Relaxed structures: LuHf2Zr

In LuHf2Zr, every Lu atom was replaced by Y or Er. Each began in the structure of LuHf2Zr, and the atoms and the lattice relaxed within its symmetry.

LuHf2Zr (Pmm2), relaxed in PBEsol+U (VASP):
{"group": "Pmm2", "cell": {"a": 3.22, "b": 5.074, "c": 5.598}, "sites": [["Hf", "1b", 0, 0.5, 0.6615], ["Hf", "1d", 0.5, 0.5, 0.1763], ["Lu", "1a", 0, 0, 0.9966], ["Zr", "1c", 0.5, 0, 0.499]]}

LuHf2Zr (Pmm2), relaxed in LDA (GPAW):
{"group": "Pmm2", "cell": {"a": 3.176, "b": 5.02, "c": 5.528}, "sites": [["Hf", "1b", 0, 0.5, 0.6622], ["Hf", "1d", 0.5, 0.5, 0.1756], ["Lu", "1a", 0, 0, 0.9968], ["Zr", "1c", 0.5, 0, 0.4988]]}

LuHf2Zr (Pmm2), relaxed in r2SCAN (VASP):
{"group": "Pmm2", "cell": {"a": 3.266, "b": 5.13, "c": 5.685}, "sites": [["Hf", "1b", 0, 0.5, 0.6615], ["Hf", "1d", 0.5, 0.5, 0.1757], ["Lu", "1a", 0, 0, 0.9967], ["Zr", "1c", 0.5, 0, 0.4995]]}

LuHf2Zr (Pmm2), relaxed in WC (SIESTA):
{"group": "Pmm2", "cell": {"a": 3.218, "b": 5.082, "c": 5.593}, "sites": [["Hf", "1b", 0, 0.5, 0.662], ["Hf", "1d", 0.5, 0.5, 0.1755], ["Lu", "1a", 0, 0, 0.9967], ["Zr", "1c", 0.5, 0, 0.4991]]}

YHf2Zr (Pmm2), relaxed in LDA (GPAW):
{"group": "Pmm2", "cell": {"a": 3.2, "b": 5.077, "c": 5.596}, "sites": [["Hf", "1b", 0, 0.5, 0.6577], ["Hf", "1d", 0.5, 0.5, 0.1834], ["Y", "1a", 0, 0, 0.9956], ["Zr", "1c", 0.5, 0, 0.4965]]}

YHf2Zr (Pmm2), relaxed in WC (SIESTA):
{"group": "Pmm2", "cell": {"a": 3.243, "b": 5.136, "c": 5.663}, "sites": [["Hf", "1b", 0, 0.5, 0.6574], ["Hf", "1d", 0.5, 0.5, 0.1834], ["Y", "1a", 0, 0, 0.9957], ["Zr", "1c", 0.5, 0, 0.497]]}
